Relaxed structures from a DFT study of C on Be's site in BeO (P63mc)

They can include metastable forms, forms that only their symmetry keeps from distorting, and reference structures, such as a clean host or a free molecule. Many lattices were held, and may come from another functional.

A supercell with the defect (35 Be, 1 C and 36 O atoms, charge +2), relaxed in r2SCAN:
72
Lattice="8.0785 0 0 4.0393 6.9962 0 0 0 8.7474" pbc="T T T"
Be 2.741 1.609 0.036
Be 5.34 1.609 0.036
C 8.08 1.553 0.001
Be 4.041 3.885 0.013
Be 6.662 3.898 0.036
Be 9.498 3.898 0.037
Be 5.363 6.149 0.036
Be 10.797 6.149 0.036
Be 8.08 6.217 0.023
O 8.08 1.553 1.43
O 2.698 1.555 1.648
O 5.384 1.555 1.648
O 6.731 3.887 1.648
O 9.43 3.887 1.648
O 5.388 6.214 1.648
O 10.773 6.214 1.648
O 4.041 3.885 1.659
O 8.08 6.217 1.663
Be 1.418 0.737 2.181
Be 6.658 0.737 2.181
Be 4.038 0.77 2.207
Be 2.701 3.116 2.214
Be 5.374 3.116 2.214
Be 8.077 3.195 2.181
Be 4.038 5.431 2.214
Be 6.738 5.447 2.207
Be 9.416 5.447 2.207
O 1.338 0.783 3.796
O 4.038 0.781 3.846
O 6.737 0.783 3.796
O 2.691 3.111 3.847
O 5.384 3.111 3.847
O 8.077 3.103 3.796
O 4.037 5.443 3.848
O 6.728 5.442 3.846
O 9.425 5.442 3.846
Be 8.08 1.553 4.314
Be 2.699 1.559 4.367
Be 5.382 1.559 4.367
Be 4.041 3.885 4.383
Be 6.726 3.887 4.367
Be 9.433 3.887 4.367
Be 5.385 6.21 4.367
Be 8.08 6.218 4.383
Be 10.775 6.21 4.367
O 2.682 1.547 6.041
O 5.4 1.547 6.041
O 8.08 1.553 5.969
O 4.041 3.885 6.034
O 6.746 3.877 6.041
O 9.415 3.877 6.041
O 5.386 6.232 6.041
O 8.08 6.217 6.037
O 10.774 6.232 6.041
Be 1.325 0.79 6.457
Be 6.75 0.79 6.457
Be 8.077 3.088 6.457
Be 4.038 0.771 6.553
Be 2.695 3.113 6.551
Be 5.381 3.113 6.551
Be 4.038 5.439 6.551
Be 6.737 5.446 6.553
Be 9.417 5.446 6.553
O 4.037 0.784 8.224
O 2.695 3.113 8.221
O 5.38 3.113 8.221
O 4.038 5.439 8.221
O 6.726 5.44 8.224
O 9.428 5.44 8.224
O 1.163 0.884 8.273
O 6.912 0.883 8.273
O 8.077 2.901 8.273

A supercell with the defect (95 Be, 1 C and 96 O atoms, charge +2), relaxed in r2SCAN:
192
Lattice="10.7714 0 0 5.3857 9.3283 0 0 0 13.1211" pbc="T T T"
Be 2.748 1.613 0.038
Be 5.385 1.559 0.004
Be 8.023 1.613 0.038
C 10.771 1.555 0.001
Be 4.059 3.898 0.007
Be 6.712 3.898 0.007
Be 9.346 3.906 0.038
Be 12.195 3.905 0.038
Be 5.385 6.195 0.007
Be 8.074 6.216 0.004
Be 10.771 6.219 0.011
Be 13.468 6.216 0.004
Be 6.709 8.473 0.038
Be 14.833 8.473 0.038
Be 9.425 8.551 0.011
Be 12.118 8.551 0.011
O 10.771 1.555 1.433
O 2.695 1.557 1.649
O 5.385 1.553 1.649
O 8.076 1.557 1.649
O 9.422 3.887 1.649
O 12.12 3.887 1.649
O 8.079 6.219 1.649
O 13.463 6.219 1.649
O 6.731 8.548 1.649
O 14.811 8.548 1.649
O 4.039 3.886 1.654
O 6.732 3.886 1.654
O 5.385 6.219 1.654
O 10.771 6.218 1.655
O 9.424 8.551 1.655
O 12.118 8.551 1.655
Be 1.423 0.733 2.19
Be 9.349 0.734 2.19
Be 4.059 0.77 2.202
Be 6.713 0.77 2.202
Be 2.709 3.119 2.213
Be 5.386 3.111 2.2
Be 8.063 3.119 2.213
Be 10.771 3.198 2.19
Be 4.041 5.441 2.2
Be 6.731 5.441 2.2
Be 9.422 5.463 2.202
Be 12.121 5.463 2.202
Be 5.386 7.755 2.213
Be 8.095 7.761 2.202
Be 10.772 7.774 2.199
Be 13.448 7.761 2.202
O 1.336 0.783 3.798
O 4.038 0.778 3.838
O 6.734 0.778 3.838
O 9.436 0.784 3.797
O 2.694 3.11 3.839
O 5.386 3.109 3.841
O 8.078 3.11 3.839
O 10.772 3.098 3.798
O 4.039 5.442 3.841
O 6.733 5.442 3.841
O 9.425 5.44 3.838
O 12.118 5.44 3.838
O 5.386 7.772 3.839
O 8.078 7.775 3.838
O 10.772 7.774 3.841
O 13.466 7.775 3.838
Be 2.699 1.559 4.376
Be 5.385 1.557 4.384
Be 8.072 1.559 4.376
Be 10.771 1.555 4.367
Be 4.044 3.889 4.385
Be 6.727 3.89 4.385
Be 9.418 3.89 4.376
Be 12.124 3.89 4.376
Be 5.385 6.213 4.385
Be 8.076 6.217 4.385
Be 10.771 6.221 4.384
Be 13.466 6.217 4.384
Be 6.731 8.543 4.376
Be 9.427 8.55 4.384
Be 12.116 8.55 4.384
Be 14.811 8.543 4.376
O 2.69 1.553 6.018
O 5.385 1.554 6.029
O 8.08 1.553 6.018
O 10.771 1.554 6.009
O 4.038 3.886 6.03
O 6.732 3.886 6.03
O 9.427 3.885 6.018
O 12.115 3.885 6.018
O 5.385 6.219 6.03
O 8.079 6.219 6.029
O 10.771 6.218 6.029
O 13.463 6.219 6.029
O 6.732 8.553 6.018
O 9.424 8.551 6.029
O 12.118 8.551 6.029
O 14.81 8.553 6.018
Be 1.351 0.775 6.546
Be 9.421 0.775 6.546
Be 10.772 3.114 6.546
Be 4.041 0.776 6.56
Be 6.73 0.776 6.56
Be 2.694 3.11 6.555
Be 5.386 3.109 6.564
Be 8.078 3.11 6.555
Be 4.039 5.442 6.564
Be 6.733 5.442 6.564
Be 9.426 5.444 6.56
Be 12.118 5.444 6.56
Be 5.386 7.773 6.555
Be 8.081 7.773 6.56
Be 10.772 7.774 6.564
Be 13.462 7.773 6.56
O 1.349 0.776 8.205
O 4.038 0.779 8.218
O 6.734 0.779 8.218
O 9.423 0.776 8.205
O 2.691 3.108 8.216
O 5.386 3.109 8.219
O 8.081 3.108 8.216
O 10.772 3.112 8.205
O 4.039 5.442 8.219
O 6.733 5.442 8.219
O 9.425 5.44 8.218
O 12.119 5.44 8.218
O 5.386 7.776 8.216
O 8.077 7.774 8.218
O 10.772 7.774 8.218
O 13.467 7.774 8.218
Be 2.698 1.556 8.728
Be 5.385 1.555 8.745
Be 8.073 1.556 8.728
Be 10.771 1.555 8.68
Be 4.042 3.888 8.742
Be 6.729 3.888 8.742
Be 9.42 3.891 8.728
Be 12.122 3.891 8.728
Be 5.385 6.216 8.742
Be 8.077 6.218 8.745
Be 10.771 6.22 8.744
Be 13.465 6.218 8.745
Be 6.733 8.545 8.728
Be 9.426 8.55 8.744
Be 12.116 8.55 8.744
Be 14.809 8.545 8.728
O 2.677 1.551 10.416
O 5.385 1.551 10.411
O 8.094 1.551 10.416
O 10.771 1.554 10.354
O 4.035 3.884 10.405
O 6.735 3.884 10.405
O 9.435 3.875 10.416
O 12.107 3.875 10.416
O 5.385 6.223 10.405
O 8.081 6.22 10.411
O 10.771 6.216 10.407
O 13.461 6.22 10.411
O 6.727 8.566 10.416
O 9.423 8.552 10.407
O 12.119 8.552 10.407
O 14.815 8.566 10.416
Be 1.328 0.788 10.822
Be 9.443 0.788 10.822
Be 10.772 3.089 10.822
Be 4.04 0.773 10.927
Be 6.732 0.773 10.927
Be 2.7 3.114 10.924
Be 5.386 3.109 10.929
Be 8.072 3.114 10.924
Be 4.039 5.442 10.929
Be 6.733 5.442 10.929
Be 9.429 5.444 10.927
Be 12.114 5.444 10.927
Be 5.386 7.766 10.924
Be 8.083 7.776 10.927
Be 10.772 7.774 10.931
Be 13.46 7.776 10.927
O 4.009 0.783 12.593
O 6.763 0.783 12.593
O 1.163 0.884 12.65
O 9.609 0.884 12.65
O 10.772 2.898 12.65
O 2.698 3.113 12.594
O 5.386 3.108 12.591
O 8.074 3.113 12.595
O 4.038 5.442 12.591
O 6.734 5.442 12.591
O 9.436 5.413 12.593
O 12.107 5.413 12.593
O 5.386 7.768 12.595
O 8.06 7.798 12.593
O 10.772 7.774 12.593
O 13.484 7.798 12.593

A supercell with the defect (35 Be, 1 C and 36 O atoms, charge +2), relaxed in HSE06 with r2SCAN's correction to the forces for the k-mesh:
72
Lattice="8.0527 0 0 4.0263 6.9738 0 0 0 8.7199" pbc="T T T"
C 8.054 1.548 0.001
Be 2.731 1.602 0.035
Be 5.324 1.602 0.035
Be 4.028 3.873 0.013
Be 6.643 3.885 0.035
Be 9.466 3.886 0.035
Be 5.346 6.131 0.035
Be 10.762 6.131 0.035
Be 8.054 6.198 0.022
O 8.054 1.548 1.421
O 2.689 1.55 1.643
O 5.367 1.55 1.643
O 6.709 3.875 1.643
O 9.4 3.875 1.643
O 5.37 6.193 1.643
O 10.739 6.193 1.643
O 4.028 3.873 1.653
O 8.054 6.198 1.657
Be 1.411 0.736 2.173
Be 6.639 0.736 2.173
Be 4.025 0.768 2.2
Be 2.693 3.106 2.206
Be 5.357 3.106 2.206
Be 8.051 3.182 2.173
Be 4.025 5.414 2.206
Be 6.716 5.429 2.2
Be 9.387 5.429 2.2
O 1.334 0.78 3.785
O 4.025 0.779 3.834
O 6.715 0.78 3.785
O 2.682 3.101 3.835
O 5.367 3.101 3.835
O 8.051 3.093 3.785
O 4.024 5.426 3.835
O 6.707 5.425 3.834
O 9.395 5.425 3.834
Be 8.054 1.548 4.303
Be 2.69 1.553 4.354
Be 5.365 1.553 4.354
Be 4.028 3.873 4.368
Be 6.706 3.875 4.354
Be 9.402 3.875 4.354
Be 5.368 6.192 4.354
Be 8.054 6.198 4.368
Be 10.74 6.192 4.354
O 2.673 1.542 6.022
O 5.383 1.542 6.022
O 8.054 1.548 5.951
O 4.028 3.873 6.014
O 6.724 3.865 6.022
O 9.385 3.865 6.022
O 5.369 6.212 6.022
O 8.054 6.198 6.017
O 10.739 6.212 6.022
Be 1.321 0.787 6.441
Be 6.729 0.787 6.44
Be 8.051 3.078 6.44
Be 4.025 0.769 6.532
Be 2.686 3.103 6.53
Be 5.363 3.103 6.53
Be 4.025 5.421 6.53
Be 6.715 5.429 6.532
Be 9.387 5.429 6.532
O 4.025 0.781 8.197
O 1.156 0.883 8.249
O 6.893 0.883 8.249
O 8.051 2.887 8.249
O 2.686 3.103 8.193
O 5.363 3.103 8.193
O 4.025 5.421 8.193
O 6.705 5.423 8.197
O 9.397 5.423 8.197

A supercell with the defect (35 Be, 1 C and 36 O atoms, charge +2), relaxed in PBEsol with r2SCAN's correction to the forces for the k-mesh:
72
Lattice="8.0834 0 0 4.0417 7.0004 0 0 0 8.7516" pbc="T T T"
Be 2.741 1.607 0.033
Be 5.346 1.607 0.033
C 8.085 1.554 0
Be 4.043 3.888 0.012
Be 6.67 3.9 0.033
Be 9.5 3.901 0.034
Be 5.367 6.156 0.033
Be 8.085 6.221 0.022
Be 10.802 6.156 0.034
O 8.085 1.554 1.429
O 2.699 1.557 1.648
O 5.388 1.557 1.648
O 6.734 3.889 1.648
O 9.436 3.889 1.648
O 5.39 6.217 1.648
O 10.78 6.217 1.648
O 4.044 3.888 1.658
O 8.085 6.221 1.663
Be 1.414 0.74 2.181
Be 6.666 0.739 2.181
Be 4.04 0.772 2.208
Be 2.703 3.118 2.214
Be 5.378 3.118 2.214
Be 8.082 3.192 2.181
Be 4.04 5.435 2.214
Be 6.741 5.45 2.208
Be 9.422 5.45 2.208
O 1.338 0.783 3.8
O 4.04 0.782 3.848
O 6.741 0.783 3.8
O 2.692 3.113 3.85
O 5.388 3.113 3.85
O 8.082 3.105 3.8
O 4.04 5.447 3.85
O 6.732 5.445 3.848
O 9.43 5.445 3.848
Be 8.085 1.554 4.322
Be 2.7 1.559 4.371
Be 5.387 1.559 4.371
Be 4.043 3.888 4.384
Be 6.732 3.889 4.371
Be 9.438 3.889 4.371
Be 5.388 6.216 4.371
Be 8.085 6.221 4.384
Be 10.781 6.216 4.371
O 2.684 1.548 6.045
O 5.403 1.548 6.045
O 8.085 1.554 5.975
O 4.044 3.888 6.036
O 6.75 3.88 6.045
O 9.421 3.88 6.045
O 5.39 6.235 6.045
O 8.085 6.221 6.038
O 10.78 6.235 6.045
Be 1.326 0.79 6.468
Be 6.754 0.79 6.468
Be 8.082 3.09 6.468
Be 4.04 0.772 6.555
Be 2.697 3.115 6.554
Be 5.383 3.115 6.554
Be 4.04 5.441 6.554
Be 6.741 5.45 6.555
Be 9.423 5.45 6.555
O 4.04 0.783 8.225
O 2.696 3.115 8.221
O 5.384 3.115 8.221
O 4.04 5.442 8.221
O 6.731 5.445 8.225
O 9.432 5.445 8.225
O 1.163 0.885 8.276
O 6.917 0.885 8.276
O 8.081 2.902 8.276
